Relaxed structures: In7GaAs6Sb2

One point defect at a time was put into In7GaAs6Sb2: In vacancy (site 2 of 7); Sb vacancy (next to 4 In); O interstitial. The perfect cell has 32 atoms. Its lattice was held, and the atoms relaxed.

In7GaAs6Sb2 (Pm), relaxed in r2SCAN+D3(BJ) (our DFT code):
{"group": "Pm", "cell": {"a": 10.624, "b": 4.335, "c": 10.643, "beta": 109.46}, "sites": [["As", "1a", 0.2439, 0, 0.7462], ["As", "1a", 0.5142, 0, 0.5022], ["As", "1b", 0.1435, 0.5, 0.3879], ["As", "1b", 0.3763, 0.5, 0.1249], ["As", "1b", 0.6116, 0.5, 0.8672], ["As", "1b", 0.8599, 0.5, 0.6123], ["Ga", "1a", 0.7477, 0, 0.5085], ["In", "1a", 0.0193, 0, 0.2672], ["In", "1a", 0.2582, 0, 0.9977], ["In", "1a", 0.4907, 0, 0.7421], ["In", "1b", 0.1164, 0.5, 0.6266], ["In", "1b", 0.3896, 0.5, 0.3781], ["In", "1b", 0.6203, 0.5, 0.1176], ["In", "1b", 0.856, 0.5, 0.8587], ["Sb", "1a", 0.7557, 0, 0.2643], ["Sb", "1a", 0.9968, 0, 0.9985]]}

In7GaAs6Sb2 (Pm), relaxed in LDA (CP2K):
{"group": "Pm", "cell": {"a": 10.557, "b": 4.314, "c": 10.576, "beta": 109.53}, "sites": [["As", "1a", 0.2441, 0, 0.7462], ["As", "1a", 0.5138, 0, 0.5022], ["As", "1b", 0.1425, 0.5, 0.3873], ["As", "1b", 0.3762, 0.5, 0.1249], ["As", "1b", 0.6123, 0.5, 0.8677], ["As", "1b", 0.8601, 0.5, 0.6123], ["Ga", "1a", 0.7479, 0, 0.5082], ["In", "1a", 0.0183, 0, 0.2663], ["In", "1a", 0.258, 0, 0.9977], ["In", "1a", 0.4913, 0, 0.7426], ["In", "1b", 0.1166, 0.5, 0.6266], ["In", "1b", 0.389, 0.5, 0.3783], ["In", "1b", 0.6206, 0.5, 0.1182], ["In", "1b", 0.857, 0.5, 0.8592], ["Sb", "1a", 0.7553, 0, 0.2639], ["Sb", "1a", 0.9969, 0, 0.9983]]}

A neutral In vacancy (site 2 of 7) in In7GaAs6Sb2 (Pm), 32-atom cell, spin-polarized, relaxed in r2SCAN (our DFT code):
31
Lattice="0 8.7165 0 3.5612 0 -10.064 -10.6978 -4.3583 -0.005" pbc="T T T"
In -6.148 -2.179 -8.652
As -3.493 -2.179 -8.674
As -3.38 2.179 -8.626
In -6.064 2.179 -8.468
Ga -2.683 -0.036 -7.495
Ga -2.683 4.395 -7.495
Sb -0.026 -0.399 -7.371
Sb -0.026 4.757 -7.371
In 0.883 2.179 -6.33
As -7.133 -2.179 -6.19
As -7.389 2.179 -6.207
As -3.562 -0.002 -5.16
As -3.562 4.36 -5.16
In -6.237 0.087 -5.035
In -6.237 4.272 -5.035
As 0.042 6.537 -4.136
In -2.663 2.179 -3.877
In -2.607 6.537 -3.909
As 0.008 2.179 -3.805
In 0.909 4.453 -2.725
In 0.909 8.622 -2.725
As -7.135 0.011 -2.502
As -7.135 4.347 -2.502
As -3.627 6.537 -1.412
As -3.605 2.179 -1.33
In -6.299 -2.179 -1.223
In -6.277 2.179 -1.193
In -2.832 -0.042 -0.04
Sb -10.688 0.073 -0.023
Sb -10.688 4.286 -0.023
In -2.832 4.4 -0.04

A neutral In vacancy (site 2 of 7) in In7GaAs6Sb2 (Pm), 32-atom cell, spin-polarized, relaxed in PBEsol (our DFT code):
31
Lattice="0 8.6866 0 3.5505 0 -10.0196 -10.6531 -4.3433 -0.0006" pbc="T T T"
In -6.113 -2.172 -8.629
As -3.461 -2.172 -8.633
As -3.344 2.172 -8.574
In -6.019 2.172 -8.4
Ga -2.643 -0.04 -7.449
Ga -2.643 4.383 -7.449
Sb 0.013 -0.455 -7.282
Sb 0.013 4.799 -7.282
In 0.864 2.172 -6.32
As -7.111 -2.172 -6.177
As -7.446 2.172 -6.193
As -3.559 0.002 -5.129
As -3.559 4.342 -5.129
In -6.231 0.099 -5.027
In -6.231 4.245 -5.027
As 0.055 6.515 -4.217
In -2.593 6.515 -3.893
In -2.66 2.172 -3.843
As 0.005 2.172 -3.792
In 0.899 4.456 -2.739
In 0.899 8.574 -2.739
As -7.108 0.013 -2.495
As -7.108 4.33 -2.495
As -3.598 6.515 -1.394
As -3.583 2.172 -1.292
In -6.265 -2.172 -1.218
In -6.251 2.172 -1.183
In -2.818 -0.047 -0.001
Sb -10.638 0.094 -0.032
Sb -10.638 4.25 -0.032
In -2.818 4.39 -0.001

A neutral In vacancy (site 2 of 7) in In7GaAs6Sb2 (Pm), 32-atom cell, spin-polarized, relaxed in r2SCAN+D3(BJ) (our DFT code):
31
Lattice="0 8.6699 0 3.5432 0 -10.0162 -10.643 -4.335 -0.0047" pbc="T T T"
In -6.116 -2.167 -8.617
As -3.471 -2.167 -8.632
As -3.353 2.167 -8.578
In -6.029 2.167 -8.418
Ga -2.662 -0.039 -7.456
Ga -2.662 4.374 -7.456
Sb -0.014 -0.418 -7.32
Sb -0.014 4.753 -7.32
In 0.874 2.167 -6.309
As -7.098 -2.167 -6.165
As -7.383 2.167 -6.181
As -3.549 0 -5.135
As -3.549 4.335 -5.135
In -6.214 0.091 -5.015
In -6.214 4.244 -5.015
As 0.045 6.502 -4.148
In -2.652 2.167 -3.854
In -2.595 6.502 -3.892
As 0.007 2.167 -3.79
In 0.902 4.435 -2.721
In 0.902 8.569 -2.721
As -7.099 0.012 -2.49
As -7.099 4.323 -2.49
As -3.606 6.502 -1.406
As -3.584 2.167 -1.315
In -6.267 -2.167 -1.216
In -6.246 2.167 -1.183
In -2.815 -0.044 -0.029
Sb -10.629 0.079 -0.028
Sb -10.629 4.256 -0.028
In -2.815 4.378 -0.029

A neutral In vacancy (site 2 of 7) in In7GaAs6Sb2 (Pm), 32-atom cell, spin-polarized, relaxed in LDA (CP2K) (doubtful):
31
Lattice="0 8.627 0 3.5271 0 -9.9504 -10.576 -4.3135 0.0019" pbc="T T T"
In -6.066 -2.157 -8.574
As -3.429 -2.157 -8.568
As -3.332 2.157 -8.512
In -5.996 2.157 -8.354
Ga -2.621 -0.034 -7.397
Ga -2.621 4.347 -7.397
Sb 0.015 -0.429 -7.236
Sb 0.015 4.743 -7.236
In 0.856 2.157 -6.271
As -7.059 -2.157 -6.135
As -7.406 2.157 -6.148
As -3.533 0.001 -5.092
As -3.533 4.312 -5.092
In -6.189 0.098 -4.992
In -6.189 4.216 -4.992
As 0.066 6.47 -4.201
In -2.568 6.47 -3.863
In -2.643 2.157 -3.813
As 0.006 2.157 -3.763
In 0.891 4.428 -2.714
In 0.891 8.513 -2.714
As -7.055 0.012 -2.475
As -7.055 4.301 -2.475
As -3.564 6.47 -1.38
As -3.558 2.157 -1.279
In -6.214 -2.157 -1.204
In -6.207 2.157 -1.169
In -2.786 -0.044 0.001
Sb -10.555 0.084 -0.028
Sb -10.555 4.229 -0.028
In -2.786 4.357 0.001

A neutral Sb vacancy (next to 4 In) in In7GaAs6Sb2 (Pm), 32-atom cell, relaxed in r2SCAN (our DFT code):
31
Lattice="0 8.7165 0 3.5612 0 -10.064 -10.6978 -4.3583 -0.005" pbc="T T T"
Sb -7.106 4.358 -10.011
As -3.459 -2.161 -8.687
In -6.12 -2.032 -8.653
In -6.12 2.032 -8.653
As -3.459 2.161 -8.687
Sb 0.044 4.358 -7.844
Ga -2.686 4.358 -7.592
Ga -2.781 0 -7.51
Sb -0.134 0 -7.519
As -7.124 -2.15 -6.189
As -7.124 2.15 -6.189
In 0.917 2.251 -6.215
In 0.917 6.465 -6.215
As -3.664 0 -5.181
As -3.454 4.358 -5.214
In -6.13 4.358 -5.036
In -6.347 0 -4.83
In -2.674 2.122 -3.931
In -2.674 6.594 -3.931
As -0.019 2.216 -3.728
As -0.019 6.5 -3.728
In -9.758 4.358 -2.627
As -7.092 4.358 -2.52
As -7.382 0 -2.33
In 0.478 4.358 -2.139
As -3.592 2.19 -1.431
As -3.592 6.527 -1.431
In -6.27 -2.169 -1.214
In -6.27 2.169 -1.214
In -2.263 4.358 -0.46
In -2.794 0 -0.164

A neutral Sb vacancy (next to 4 In) in In7GaAs6Sb2 (Pm), 32-atom cell, relaxed in PBEsol (our DFT code):
31
Lattice="0 8.6866 0 3.5505 0 -10.0196 -10.6531 -4.3433 -0.0006" pbc="T T T"
Sb -7.068 4.343 -9.955
As -3.451 -2.15 -8.654
As -3.451 2.15 -8.654
In -6.109 -1.984 -8.647
In -6.109 1.984 -8.647
Sb 0.03 4.343 -7.82
Ga -2.694 4.343 -7.562
Ga -2.771 0 -7.478
Sb -0.13 0 -7.47
As -7.097 -2.135 -6.178
As -7.097 2.135 -6.178
In 0.908 2.256 -6.182
In 0.908 6.431 -6.182
As -3.438 4.343 -5.184
As -3.651 0 -5.149
In -6.106 4.343 -5.036
In -6.324 0 -4.809
In -2.662 2.115 -3.902
In -2.662 6.572 -3.902
As -0.015 2.219 -3.696
As -0.015 6.468 -3.696
In -9.719 4.343 -2.608
As -7.06 4.343 -2.521
As -7.337 0 -2.312
In 0.51 4.343 -2.102
As -3.563 2.193 -1.405
As -3.563 6.494 -1.405
In -6.234 -2.17 -1.208
In -6.234 2.17 -1.208
In -2.217 4.343 -0.433
In -2.777 0 -0.152

A neutral Sb vacancy (next to 4 In) in In7GaAs6Sb2 (Pm), 32-atom cell, relaxed in r2SCAN+D3(BJ) (our DFT code):
31
Lattice="0 8.6699 0 3.5432 0 -10.0162 -10.643 -4.335 -0.0047" pbc="T T T"
Sb -7.046 4.335 -9.936
As -3.452 -2.146 -8.65
In -6.108 -1.936 -8.639
In -6.108 1.936 -8.639
As -3.452 2.146 -8.65
Sb 0.031 4.335 -7.812
Ga -2.689 4.335 -7.564
Ga -2.764 0 -7.481
Sb -0.13 0 -7.477
As -7.088 -2.13 -6.172
As -7.088 2.13 -6.172
In 0.911 2.245 -6.178
In 0.911 6.425 -6.178
As -3.65 0 -5.16
As -3.434 4.335 -5.193
In -6.098 4.335 -5.034
In -6.322 0 -4.799
In -2.659 2.109 -3.912
In -2.659 6.561 -3.912
As -0.017 2.207 -3.698
As -0.017 6.463 -3.698
In -9.707 4.335 -2.597
As -7.05 4.335 -2.523
As -7.345 0 -2.309
In 0.484 4.335 -2.11
As -3.566 2.177 -1.42
As -3.566 6.493 -1.42
In -6.233 -2.163 -1.206
In -6.233 2.163 -1.206
In -2.244 4.335 -0.451
In -2.756 0 -0.155

A neutral Sb vacancy (next to 4 In) in In7GaAs6Sb2 (Pm), 32-atom cell, relaxed in LDA (CP2K):
31
Lattice="0 8.627 0 3.5271 0 -9.9504 -10.576 -4.3135 0.0019" pbc="T T T"
Sb -7.009 4.314 -9.883
As -3.428 -2.134 -8.594
In -6.07 -1.957 -8.599
In -6.07 1.957 -8.599
As -3.428 2.134 -8.594
Sb 0.032 4.314 -7.759
Ga -2.672 4.314 -7.512
Ga -2.744 0 -7.428
Sb -0.125 0 -7.416
As -7.044 -2.119 -6.141
As -7.044 2.119 -6.141
In 0.901 2.239 -6.138
In 0.901 6.388 -6.138
As -3.623 0 -5.113
As -3.411 4.314 -5.147
In -6.061 4.314 -5.006
In -6.279 0 -4.777
In -2.642 2.1 -3.872
In -2.642 6.527 -3.872
As -0.013 2.207 -3.666
As -0.013 6.42 -3.666
In -9.65 4.314 -2.585
As -7.008 4.314 -2.505
As -7.286 0 -2.295
In 0.502 4.314 -2.07
As -3.533 2.179 -1.39
As -3.533 6.448 -1.39
In -6.188 -2.155 -1.198
In -6.188 2.155 -1.198
In -2.199 4.314 -0.419
In -2.747 0 -0.145

A neutral O interstitial in In7GaAs6Sb2 (Pm), 32-atom cell, relaxed in r2SCAN (our DFT code):
33
Lattice="0 8.7165 0 3.5612 0 -10.064 -10.6978 -4.3583 -0.005" pbc="T T T"
Sb 3.487 0.003 -10.062
Sb 3.473 4.357 -10.038
In -6.187 -2.179 -8.661
As -3.544 -2.183 -8.684
In -6.201 2.182 -8.661
As -3.562 2.187 -8.691
Sb 0.398 -0.002 -7.678
Sb -0.226 4.343 -7.608
Ga -3.076 0.006 -7.463
Ga -2.872 4.353 -7.541
O -1.371 0.058 -6.875
As -7.032 -2.133 -6.154
As -7.05 2.132 -6.155
In 1.057 2.269 -6.239
In 1.036 6.433 -6.244
As -3.595 4.353 -5.198
As -3.713 -0.004 -5.088
In -6.239 4.355 -4.959
In -6.273 0.003 -4.819
In -2.692 2.167 -3.997
In -2.7 6.539 -3.99
As -0.035 2.161 -3.843
As -0.042 6.549 -3.842
In 0.895 -0.004 -2.625
In 0.809 4.356 -2.613
As -7.174 4.359 -2.484
As -7.258 0 -2.4
As -3.712 2.22 -1.52
As -3.71 6.495 -1.514
In -6.356 -2.183 -1.197
In -6.358 2.184 -1.199
In -2.872 0.002 -0.394
In -2.873 4.354 -0.187

A neutral O interstitial in In7GaAs6Sb2 (Pm), 32-atom cell, relaxed in r2SCAN+D3(BJ) (our DFT code):
33
Lattice="0 8.6699 0 3.5432 0 -10.0162 -10.643 -4.335 -0.0047" pbc="T T T"
Sb 3.463 0.003 -10.008
Sb 3.452 4.332 -9.988
In -6.147 -2.167 -8.618
As -3.515 -2.168 -8.642
In -6.165 2.168 -8.619
As -3.536 2.174 -8.648
Sb 0.397 -0.005 -7.651
Sb -0.229 4.314 -7.572
Ga -2.859 4.33 -7.507
Ga -3.057 0.008 -7.424
O -1.359 0.063 -6.818
In 1.058 2.252 -6.215
In 1.034 6.394 -6.221
As -6.989 -2.119 -6.122
As -7.009 2.12 -6.124
As -3.578 4.33 -5.176
As -3.699 -0.004 -5.062
In -6.208 4.332 -4.93
In -6.247 0.004 -4.783
In -2.673 2.155 -3.987
In -2.682 6.504 -3.979
As -0.033 2.148 -3.83
As -0.041 6.517 -3.83
In 0.886 -0.004 -2.608
In 0.795 4.333 -2.602
As -7.14 4.336 -2.468
As -7.23 0 -2.378
As -3.694 2.214 -1.525
As -3.691 6.458 -1.516
In -6.322 -2.171 -1.19
In -6.325 2.173 -1.191
In -2.867 0.005 -0.402
In -2.863 4.331 -0.186

A neutral O interstitial in In7GaAs6Sb2 (Pm), 32-atom cell, relaxed in LDA (CP2K):
33
Lattice="0 8.627 0 3.5271 0 -9.9504 -10.576 -4.3135 0.0019" pbc="T T T"
Sb 3.437 0.003 -9.935
Sb 3.44 4.312 -9.929
In -6.105 -2.154 -8.569
As -3.49 -2.162 -8.59
In -6.117 2.157 -8.571
As -3.503 2.164 -8.595
Sb 0.402 -0.002 -7.587
Ga -2.836 4.31 -7.455
Sb -0.221 4.303 -7.518
Ga -3.037 0.004 -7.381
O -1.358 0.04 -6.703
In 1.055 2.249 -6.183
In 1.038 6.366 -6.184
As -6.939 -2.104 -6.086
As -6.953 2.106 -6.088
As -3.556 4.309 -5.134
As -3.672 -0.004 -5.026
In -6.173 4.312 -4.902
In -6.205 0.003 -4.744
In -2.653 2.143 -3.957
In -2.66 6.474 -3.951
As -0.028 2.136 -3.809
As -0.034 6.486 -3.806
In 0.874 -0.002 -2.583
In 0.788 4.311 -2.59
As -7.098 4.314 -2.452
As -7.186 0 -2.355
As -3.665 2.205 -1.508
As -3.662 6.423 -1.501
In -6.278 -2.164 -1.185
In -6.28 2.164 -1.186
In -2.857 0.004 -0.384
In -2.839 4.311 -0.174
